Relaxed structures: SnO

Biaxial strain was applied to SnO in the (001) plane. Positive strain is tensile. The atoms and the rest of the lattice relaxed, so that the only stress is the imposed one.

SnO (P4/nmm), -1.2% biaxial strain in the (001) plane, relaxed in r2SCAN+D3(BJ) (VASP):
{"group": "P4/nmm", "origin": 2, "cell": {"a": 3.755, "c": 4.805}, "sites": [["O", "2a", 0.25, 0.75, 0], ["Sn", "2c", 0.25, 0.25, 0.2427]]}

SnO (P4/nmm), -1.2% biaxial strain in the (001) plane, relaxed in rev-vdW-DF2 (VASP):
{"group": "P4/nmm", "origin": 2, "cell": {"a": 3.8, "c": 4.893}, "sites": [["O", "2a", 0.25, 0.75, 0], ["Sn", "2c", 0.25, 0.25, 0.2403]]}

SnO (P4/nmm), -1.2% biaxial strain in the (001) plane, relaxed in optB88-vdW (SIESTA):
{"group": "P4/nmm", "origin": 2, "cell": {"a": 3.87, "c": 5.047}, "sites": [["O", "2a", 0.25, 0.75, 0], ["Sn", "2c", 0.25, 0.25, 0.2359]]}

SnO (P4/nmm), +1.2% biaxial strain in the (001) plane, relaxed in r2SCAN+D3(BJ) (VASP):
{"group": "P4/nmm", "origin": 2, "cell": {"a": 3.846, "c": 4.731}, "sites": [["O", "2a", 0.25, 0.75, 0], ["Sn", "2c", 0.25, 0.25, 0.2399]]}

SnO (P4/nmm), +1.2% biaxial strain in the (001) plane, relaxed in rev-vdW-DF2 (VASP):
{"group": "P4/nmm", "origin": 2, "cell": {"a": 3.892, "c": 4.795}, "sites": [["O", "2a", 0.25, 0.75, 0], ["Sn", "2c", 0.25, 0.25, 0.2386]]}

SnO (P4/nmm), +1.2% biaxial strain in the (001) plane, relaxed in optB88-vdW (SIESTA):
{"group": "P4/nmm", "origin": 2, "cell": {"a": 3.964, "c": 4.919}, "sites": [["O", "2a", 0.25, 0.75, 0], ["Sn", "2c", 0.25, 0.25, 0.2354]]}

SnO (P4/nmm), +2.4% biaxial strain in the (001) plane, relaxed in r2SCAN+D3(BJ) (VASP):
{"group": "P4/nmm", "origin": 2, "cell": {"a": 3.891, "c": 4.688}, "sites": [["O", "2a", 0.25, 0.75, 0], ["Sn", "2c", 0.25, 0.25, 0.2387]]}

SnO (P4/nmm), +2.4% biaxial strain in the (001) plane, relaxed in rev-vdW-DF2 (VASP):
{"group": "P4/nmm", "origin": 2, "cell": {"a": 3.938, "c": 4.747}, "sites": [["O", "2a", 0.25, 0.75, 0], ["Sn", "2c", 0.25, 0.25, 0.2376]]}

SnO (P4/nmm), +2.4% biaxial strain in the (001) plane, relaxed in optB88-vdW (SIESTA):
{"group": "P4/nmm", "origin": 2, "cell": {"a": 4.011, "c": 4.863}, "sites": [["O", "2a", 0.25, 0.75, 0], ["Sn", "2c", 0.25, 0.25, 0.2345]]}

SnO (P4/nmm), +2.4% biaxial strain in the (001) plane, other dimensions held, relaxed in r2SCAN+D3(BJ) (VASP):
{"group": "P4/nmm", "origin": 2, "cell": {"a": 3.891, "c": 4.768}, "sites": [["O", "2a", 0.25, 0.75, 0], ["Sn", "2c", 0.25, 0.25, 0.2355]]}

SnO (P4/nmm), +2.4% biaxial strain in the (001) plane, other dimensions held, relaxed in rev-vdW-DF2 (VASP):
{"group": "P4/nmm", "origin": 2, "cell": {"a": 3.938, "c": 4.845}, "sites": [["O", "2a", 0.25, 0.75, 0], ["Sn", "2c", 0.25, 0.25, 0.2336]]}

SnO (P4/nmm), +2.4% biaxial strain in the (001) plane, other dimensions held, relaxed in optB88-vdW (SIESTA):
{"group": "P4/nmm", "origin": 2, "cell": {"a": 4.011, "c": 4.987}, "sites": [["O", "2a", 0.25, 0.75, 0], ["Sn", "2c", 0.25, 0.25, 0.2297]]}
